Relaxed structures: AuIn2

The amount of Hf in AuIn2 was varied, by putting it in place of one In atom in cells of 48, 24 and 12 atoms. In each cell the atoms and the lattice relaxed.

AuIn2 (Fm-3m), relaxed in LAK (VASP):
{"group": "Fm-3m", "cell": {"a": 6.763}, "sites": [["Au", "4a", 0, 0, 0], ["In", "8c", 0.25, 0.25, 0.25]]}

Hf substituting for In in AuIn2 (Fm-3m), 3.12% Hf, relaxed in r2SCAN (our DFT code):
{"group": "I-43m", "cell": {"a": 13.131}, "sites": [["Au", "8c", 0.1213, 0.1213, 0.8787], ["Au", "24g", 0.1246, 0.1246, 0.3747], ["Hf", "2a", 0, 0, 0], ["In", "6b", 0, 0, 0.5], ["In", "8c", 0.2487, 0.2487, 0.7513], ["In", "12d", 0, 0.25, 0.5], ["In", "12e", 0, 0, 0.2495], ["In", "24g", 0.0003, 0.2501, 0.7499]]}

Hf substituting for In in AuIn2 (Fm-3m), 3.12% Hf, relaxed in PBEsol (our DFT code):
{"group": "I-43m", "cell": {"a": 13.062}, "sites": [["Au", "8c", 0.1217, 0.1217, 0.8783], ["Au", "24g", 0.1245, 0.1245, 0.3746], ["Hf", "2a", 0, 0, 0], ["In", "6b", 0, 0, 0.5], ["In", "8c", 0.2488, 0.2488, 0.7512], ["In", "12d", 0, 0.25, 0.5], ["In", "12e", 0, 0, 0.2492], ["In", "24g", 0.0003, 0.2502, 0.7498]]}

Hf substituting for In in AuIn2 (Fm-3m), 3.12% Hf, relaxed in OFR2 (VASP):
{"group": "I-43m", "cell": {"a": 13.048}, "sites": [["Au", "8c", 0.1212, 0.1212, 0.8788], ["Au", "24g", 0.1246, 0.1246, 0.3747], ["Hf", "2a", 0, 0, 0], ["In", "6b", 0, 0, 0.5], ["In", "8c", 0.2486, 0.2486, 0.7514], ["In", "12d", 0, 0.25, 0.5], ["In", "12e", 0, 0, 0.2495], ["In", "24g", 0.0003, 0.2501, 0.7499]]}

Hf substituting for In in AuIn2 (Fm-3m), 3.12% Hf, relaxed in HSE06 (our DFT code):
{"group": "I-43m", "cell": {"a": 13.155}, "sites": [["Au", "8c", 0.1217, 0.1217, 0.8783], ["Au", "24g", 0.1246, 0.1246, 0.3748], ["Hf", "2a", 0, 0, 0], ["In", "6b", 0, 0, 0.5], ["In", "8c", 0.2487, 0.2487, 0.7513], ["In", "12d", 0, 0.25, 0.5], ["In", "12e", 0, 0, 0.2493], ["In", "24g", 0, 0.25, 0.75]]}

Hf substituting for In in AuIn2 (Fm-3m), 6.25% Hf, relaxed in r2SCAN (our DFT code):
{"group": "F-43m", "cell": {"a": 13.107}, "sites": [["Au", "16e", 0.1214, 0.1214, 0.1214], ["Au", "16e", 0.1245, 0.1245, 0.6245], ["Hf", "4a", 0, 0, 0], ["In", "4b", 0, 0, 0.5], ["In", "4c", 0.25, 0.25, 0.25], ["In", "4d", 0.25, 0.25, 0.75], ["In", "24f", 0, 0, 0.2503], ["In", "24g", 0.0013, 0.25, 0.25]]}

Hf substituting for In in AuIn2 (Fm-3m), 6.25% Hf, relaxed in PBEsol (our DFT code):
{"group": "F-43m", "cell": {"a": 13.036}, "sites": [["Au", "16e", 0.1217, 0.1217, 0.1217], ["Au", "16e", 0.1244, 0.1244, 0.6244], ["Hf", "4a", 0, 0, 0], ["In", "4b", 0, 0, 0.5], ["In", "4c", 0.25, 0.25, 0.25], ["In", "4d", 0.25, 0.25, 0.75], ["In", "24f", 0, 0, 0.25], ["In", "24g", 0.0011, 0.25, 0.25]]}

Hf substituting for In in AuIn2 (Fm-3m), 6.25% Hf, relaxed in OFR2 (VASP):
{"group": "F-43m", "cell": {"a": 13.017}, "sites": [["Au", "16e", 0.1213, 0.1213, 0.1213], ["Au", "16e", 0.1245, 0.1245, 0.6245], ["Hf", "4a", 0, 0, 0], ["In", "4b", 0, 0, 0.5], ["In", "4c", 0.25, 0.25, 0.25], ["In", "4d", 0.25, 0.25, 0.75], ["In", "24f", 0, 0, 0.2502], ["In", "24g", 0.0016, 0.25, 0.25]]}

Hf substituting for In in AuIn2 (Fm-3m), 6.25% Hf, relaxed in HSE06 (our DFT code):
{"group": "F-43m", "cell": {"a": 13.126}, "sites": [["Au", "16e", 0.1218, 0.1218, 0.1218], ["Au", "16e", 0.1244, 0.1244, 0.6244], ["Hf", "4a", 0, 0, 0], ["In", "4b", 0, 0, 0.5], ["In", "4c", 0.25, 0.25, 0.25], ["In", "4d", 0.25, 0.25, 0.75], ["In", "24f", 0, 0, 0.25], ["In", "24g", 0.0011, 0.25, 0.25]]}

Hf substituting for In in AuIn2 (Fm-3m), 12.5% Hf, relaxed in r2SCAN (our DFT code):
{"group": "P-43m", "cell": {"a": 6.55}, "sites": [["Au", "4e", 0.2429, 0.2429, 0.7571], ["Hf", "1a", 0, 0, 0], ["In", "1b", 0.5, 0.5, 0.5], ["In", "3c", 0, 0.5, 0.5], ["In", "3d", 0, 0, 0.5]]}

Hf substituting for In in AuIn2 (Fm-3m), 12.5% Hf, relaxed in PBEsol (our DFT code):
{"group": "P-43m", "cell": {"a": 6.513}, "sites": [["Au", "4e", 0.2433, 0.2433, 0.7567], ["Hf", "1a", 0, 0, 0], ["In", "1b", 0.5, 0.5, 0.5], ["In", "3c", 0, 0.5, 0.5], ["In", "3d", 0, 0, 0.5]]}

Hf substituting for In in AuIn2 (Fm-3m), 12.5% Hf, relaxed in LDA (GPAW):
{"group": "P-43m", "cell": {"a": 6.439}, "sites": [["Au", "4e", 0.2441, 0.2441, 0.7559], ["Hf", "1a", 0, 0, 0], ["In", "1b", 0.5, 0.5, 0.5], ["In", "3c", 0, 0.5, 0.5], ["In", "3d", 0, 0, 0.5]]}

Hf substituting for In in AuIn2 (Fm-3m), 12.5% Hf, relaxed in LAK (VASP):
{"group": "P-43m", "cell": {"a": 6.691}, "sites": [["Au", "4e", 0.2392, 0.2392, 0.7608], ["Hf", "1a", 0, 0, 0], ["In", "1b", 0.5, 0.5, 0.5], ["In", "3c", 0, 0.5, 0.5], ["In", "3d", 0, 0, 0.5]]}

Hf substituting for In in AuIn2 (Fm-3m), 12.5% Hf, relaxed in OFR2 (VASP):
{"group": "P-43m", "cell": {"a": 6.508}, "sites": [["Au", "4e", 0.2427, 0.2427, 0.7573], ["Hf", "1a", 0, 0, 0], ["In", "1b", 0.5, 0.5, 0.5], ["In", "3c", 0, 0.5, 0.5], ["In", "3d", 0, 0, 0.5]]}

Hf substituting for In in AuIn2 (Fm-3m), 12.5% Hf, relaxed in HSE06 (our DFT code):
{"group": "P-43m", "cell": {"a": 6.558}, "sites": [["Au", "4e", 0.2436, 0.2436, 0.7564], ["Hf", "1a", 0, 0, 0], ["In", "1b", 0.5, 0.5, 0.5], ["In", "3c", 0, 0.5, 0.5], ["In", "3d", 0, 0, 0.5]]}
